Relaxed structures: CdHgS2

Films of CdHgS2 with (11-20) faces were cut to different thicknesses. Each has the bulk's composition, and bare surfaces. The in-plane lattice was held at the bulk's, and all atoms relaxed.

The (11-20) surface of CdHgS2 (P3m1), 4.2 Å film, relaxed in PBEsol (Quantum ESPRESSO):
8
Lattice="6.7452 0 0 0 7.1859 0 0 0 15.075" pbc="T T F"
S 0.961 3.65 6.309
S 4.321 5.918 6.329
Cd 3.249 3.879 7.196
Hg 6.618 5.715 7.215
Cd 3.249 0.286 7.879
Hg 6.618 2.122 7.86
S 4.321 2.325 8.746
S 0.961 0.057 8.766

The (11-20) surface of CdHgS2 (P3m1), 6.2 Å film, relaxed in PBEsol (Quantum ESPRESSO):
12
Lattice="6.7452 0 0 0 7.1859 0 0 0 17.15" pbc="T T F"
S 0.929 3.399 6.371
S 4.237 6.238 6.393
Hg 6.481 5.454 6.838
Cd 3.215 4.072 6.91
Cd 3.483 0.122 8.575
Hg 0.243 2.286 8.575
S 4.328 2.531 8.575
S 0.926 7.038 8.575
Cd 3.215 4.072 10.24
Hg 6.481 5.454 10.312
S 0.929 3.399 10.779
S 4.237 6.238 10.757

The (11-20) surface of CdHgS2 (P3m1), 8.3 Å film, relaxed in PBEsol (Quantum ESPRESSO):
16
Lattice="6.7452 0 0 0 7.1859 0 0 0 19.225" pbc="T T F"
S 0.9 3.489 6.325
S 4.22 6.125 6.362
Cd 3.188 4.007 7.039
Hg 6.508 5.554 6.983
Hg 0.112 2.342 8.407
Cd 3.45 0.053 8.463
S 4.274 2.445 8.641
S 0.903 7.123 8.625
S 0.903 3.53 10.6
S 4.274 6.038 10.584
Cd 3.45 3.646 10.762
Hg 0.112 5.935 10.818
Cd 3.188 0.414 12.186
Hg 6.508 1.961 12.242
S 4.22 2.532 12.863
S 0.9 7.082 12.9
